Monoclinic In5S5Br from first principles

This crystal was derived from In5S5Cl (P21/m) by replacing Cl by Br.

Method
GPAW relaxed the cell in PBE, with GPAW's PBE PAW data sets, plane waves to 600 eV, Gaussian smearing of 0.02 eV. That geometry also served for the hybrid HSEsol (VASP). A copy was also relaxed with the machine-learned potential SevenNet-0.

Computing times, on virtual CPUs of a shared server
Method | k-points | One run
PBE (GPAW) | 2×5×1 | 3.9 min on 4 CPUs
SCAN (VASP) | 2×5×1 | not given
HSEsol (VASP) | 1×3×1 | not given
SevenNet-0 | n/a | under 1 s on 1 CPU
One run is the wall time to compute the 22-atom cell from scratch, at fixed geometry with those k-points, plus any analysis of its bands, orbitals and charges, which differs between methods.

The HSEsol k-mesh misses a band edge, which was reached by a step of 0.33 eV along the PBE bands. The formation energy's elemental references include the Br2 molecule and the S8 molecule.

Structure
Monoclinic, P21/m (No. 11), with a = 9.130 Å, b = 4.004 Å, c = 15.415 Å, β = 93.7°
S 2e (0.535, 1/4, 0.5981), 2e (0.170, 1/4, 0.5006), 2e (0.310, 1/4, 0.2033), 2e (0.037, 1/4, 0.9016), 2e (0.792, 1/4, 0.2998)
Br 2e (0.334, 3/4, 0.0070)
In 2e (0.657, 1/4, 0.4461), 2e (0.130, 1/4, 0.0669), 2e (0.044, 1/4, 0.6426), 2e (0.236, 3/4, 0.2946), 2e (0.365, 1/4, 0.8374)

Properties
Method | Band gap (eV) | Formation energy (eV/atom) | Volume per atom (Å³) | Bulk modulus (GPa)
PBE | 1.10 | −0.586 | 25.57 | n/a
HSEsol | 1.77 | n/a | n/a | n/a
SevenNet-0 | n/a | −0.582 | 25.77 | 26

In PBE the gap is indirect; the valence edge is mainly S p and In s; the conduction edge is mainly In s and S p. Local-orbital LDA in the program CP2K disagrees on the volume per atom, giving 23.12 Å³.

Stability
At 0 K, SevenNet-0 finds no imaginary vibration in a supercell of 44 atoms.